Orthorhombic Cs4Mg2Cd2SbAs3 from first principles

This crystal was modelled from Cs2MgCdAs2 (P-4m2) by replacing 25% of the As by Sb in an ordered pattern.

The geometry is from r2SCAN (VASP, 450 eV cutoff) under symmetry constraints. Single-point runs followed with the hybrid HSE06 (VASP). Values from PBEsol (VASP) and the machine-learned potential PET-OMat-S follow a separate relaxation.

Computing times, on virtual CPUs of a shared Intel Xeon server
Method | k-points | One run
r2SCAN (VASP) | 4×4×4 | 4.3 min on 2 CPUs
PBEsol (VASP) | 4×4×4 | 4 min on 1 CPU
HSE06 (VASP) | 2×2×2 | 2.8 min on 8 CPUs
PET-OMat-S | n/a | under 1 s on 1 CPU
One run is the wall time to compute the 12-atom cell from scratch, at fixed geometry with those k-points, plus any analysis of its bands, orbitals and charges, which differs between methods.

Spin-orbit coupling is left out of the properties listed below, though the crystal holds Sb.

{"space_group": "Fmm2 (No. 42)", "abc_angstrom": [9.422, 9.46, 17.715], "angles": [90, 90, 90], "sites": [["Mg", "8c", 0, 0.2583, 0.2474], ["Sb", "4a", 0, 0, 0.3409], ["As", "4a", 0, 0, 0.8342], ["As", "8b", 0.25, 0.25, 0.1629], ["Cd", "8d", 0.2543, 0, 0.2481], ["Cs", "4a", 0, 0, 0.5751], ["Cs", "4a", 0, 0, 0.0762], ["Cs", "8b", 0.25, 0.25, 0.4285]]}

Property | r2SCAN | HSE06 | PBEsol | PET-OMat-S
Band gap (eV) | 0.86 | 1.14 | 0.49 | n/a
Formation energy (eV/atom) | −0.673 | n/a | −0.543 | −0.525
Volume per atom (Å³) | 32.89 | n/a | 31.65 | 34.09
Bulk modulus (GPa) | 21 | n/a | 20 | 16
Harmonic-mean electron mass (m_e) | 0.203 | n/a | 0.159 | n/a
Harmonic-mean hole mass (m_e) | 0.51 | n/a | 0.44 | n/a

In r2SCAN the gap is indirect; the valence edge is mainly As p and Sb p.

At 0 K, PBEsol finds no imaginary vibration at the zone centre. Its r2SCAN energy of mixing from Cs2MgCdAs2 and Cs2MgCdSb2 in the P-4m2 structure is +9 meV/atom.